Relaxed structures: HgTe

The amount of I in HgTe was varied, by putting it in place of one Te atom in cells of 32, 16 and 8 atoms. In each cell the atoms and the lattice relaxed.

HgTe (F-43m), relaxed in rVV10 (Quantum ESPRESSO):
{"group": "F-43m", "cell": {"a": 6.658}, "sites": [["Hg", "4a", 0, 0, 0], ["Te", "4c", 0.25, 0.25, 0.25]]}

I substituting for Te in HgTe (F-43m), 6.25% I, relaxed in r2SCAN (our DFT code):
{"group": "I-43m", "cell": {"a": 13.24}, "sites": [["Hg", "8c", 0.1394, 0.1394, 0.8606], ["Hg", "24g", 0.1223, 0.3752, 0.6248], ["I", "2a", 0, 0, 0], ["Te", "6b", 0, 0, 0.5], ["Te", "24g", 0.0028, 0.2508, 0.2508]]}

I substituting for Te in HgTe (F-43m), 6.25% I, relaxed in PBEsol (our DFT code):
{"group": "I-43m", "cell": {"a": 13.097}, "sites": [["Hg", "8c", 0.1372, 0.1372, 0.8628], ["Hg", "24g", 0.1227, 0.3751, 0.6249], ["I", "2a", 0, 0, 0], ["Te", "6b", 0, 0, 0.5], ["Te", "24g", 0.0028, 0.2508, 0.2508]]}

I substituting for Te in HgTe (F-43m), 6.25% I, relaxed in r2SCAN+D3(BJ)+SOC (our DFT code):
{"group": "I-43m", "cell": {"a": 13.107}, "sites": [["Hg", "8c", 0.1386, 0.1386, 0.8614], ["Hg", "24g", 0.1221, 0.375, 0.625], ["I", "2a", 0, 0, 0], ["Te", "6b", 0, 0, 0.5], ["Te", "24g", 0.0032, 0.2506, 0.2506]]}

I substituting for Te in HgTe (F-43m), 6.25% I, relaxed in TM (VASP):
{"group": "I-43m", "cell": {"a": 13.142}, "sites": [["Hg", "8c", 0.1394, 0.1394, 0.8606], ["Hg", "24g", 0.1204, 0.3743, 0.6257], ["I", "2a", 0, 0, 0], ["Te", "6b", 0, 0, 0.5], ["Te", "24g", 0.0044, 0.2502, 0.2502]]}

I substituting for Te in HgTe (F-43m), 12.5% I, relaxed in r2SCAN (our DFT code):
{"group": "F-43m", "cell": {"a": 13.311}, "sites": [["Hg", "16e", 0.112, 0.112, 0.612], ["Hg", "16e", 0.1272, 0.1272, 0.1272], ["I", "4d", 0.25, 0.25, 0.75], ["Te", "4c", 0.25, 0.25, 0.25], ["Te", "24f", 0, 0, 0.2459]]}

I substituting for Te in HgTe (F-43m), 12.5% I, relaxed in PBEsol (our DFT code):
{"group": "F-43m", "cell": {"a": 13.159}, "sites": [["Hg", "16e", 0.1141, 0.1141, 0.6141], ["Hg", "16e", 0.1269, 0.1269, 0.1269], ["I", "4d", 0.25, 0.25, 0.75], ["Te", "4c", 0.25, 0.25, 0.25], ["Te", "24f", 0, 0, 0.2461]]}

I substituting for Te in HgTe (F-43m), 12.5% I, relaxed in r2SCAN+D3(BJ)+SOC (our DFT code):
{"group": "F-43m", "cell": {"a": 13.174}, "sites": [["Hg", "16e", 0.1127, 0.1127, 0.6127], ["Hg", "16e", 0.1272, 0.1272, 0.1272], ["I", "4d", 0.25, 0.25, 0.75], ["Te", "4c", 0.25, 0.25, 0.25], ["Te", "24f", 0, 0, 0.2458]]}

I substituting for Te in HgTe (F-43m), 12.5% I, relaxed in TM (VASP):
{"group": "F-43m", "cell": {"a": 13.213}, "sites": [["Hg", "16e", 0.1116, 0.1116, 0.6116], ["Hg", "16e", 0.1274, 0.1274, 0.1274], ["I", "4d", 0.25, 0.25, 0.75], ["Te", "4c", 0.25, 0.25, 0.25], ["Te", "24f", 0, 0, 0.2454]]}

I substituting for Te in HgTe (F-43m), 12.5% I, relaxed in HSE06 (VASP):
{"group": "F-43m", "cell": {"a": 13.309}, "sites": [["Hg", "16e", 0.1126, 0.1126, 0.6126], ["Hg", "16e", 0.1271, 0.1271, 0.1271], ["I", "4d", 0.25, 0.25, 0.75], ["Te", "4c", 0.25, 0.25, 0.25], ["Te", "24f", 0, 0, 0.2464]]}

I substituting for Te in HgTe (F-43m), 25% I, relaxed in r2SCAN (our DFT code):
{"group": "P-43m", "cell": {"a": 6.753}, "sites": [["Hg", "4e", 0.2293, 0.2293, 0.7707], ["I", "1b", 0.5, 0.5, 0.5], ["Te", "3d", 0, 0, 0.5]]}

I substituting for Te in HgTe (F-43m), 25% I, relaxed in PBEsol (our DFT code):
{"group": "P-43m", "cell": {"a": 6.667}, "sites": [["Hg", "4e", 0.2325, 0.2325, 0.7675], ["I", "1b", 0.5, 0.5, 0.5], ["Te", "3d", 0, 0, 0.5]]}

I substituting for Te in HgTe (F-43m), 25% I, relaxed in rVV10 (Quantum ESPRESSO):
{"group": "P-43m", "cell": {"a": 6.814}, "sites": [["Hg", "4e", 0.2322, 0.2322, 0.7678], ["I", "1b", 0.5, 0.5, 0.5], ["Te", "3d", 0, 0, 0.5]]}

I substituting for Te in HgTe (F-43m), 25% I, relaxed in r2SCAN+D3(BJ)+SOC (our DFT code):
{"group": "P-43m", "cell": {"a": 6.68}, "sites": [["Hg", "4e", 0.2308, 0.2308, 0.7692], ["I", "1b", 0.5, 0.5, 0.5], ["Te", "3d", 0, 0, 0.5]]}

I substituting for Te in HgTe (F-43m), 25% I, relaxed in TM (VASP):
{"group": "P-43m", "cell": {"a": 6.702}, "sites": [["Hg", "4e", 0.2293, 0.2293, 0.7707], ["I", "1b", 0.5, 0.5, 0.5], ["Te", "3d", 0, 0, 0.5]]}

I substituting for Te in HgTe (F-43m), 25% I, relaxed in HSE06 (our DFT code):
{"group": "P-43m", "cell": {"a": 6.748}, "sites": [["Hg", "4e", 0.2302, 0.2302, 0.7698], ["I", "1b", 0.5, 0.5, 0.5], ["Te", "3d", 0, 0, 0.5]]}
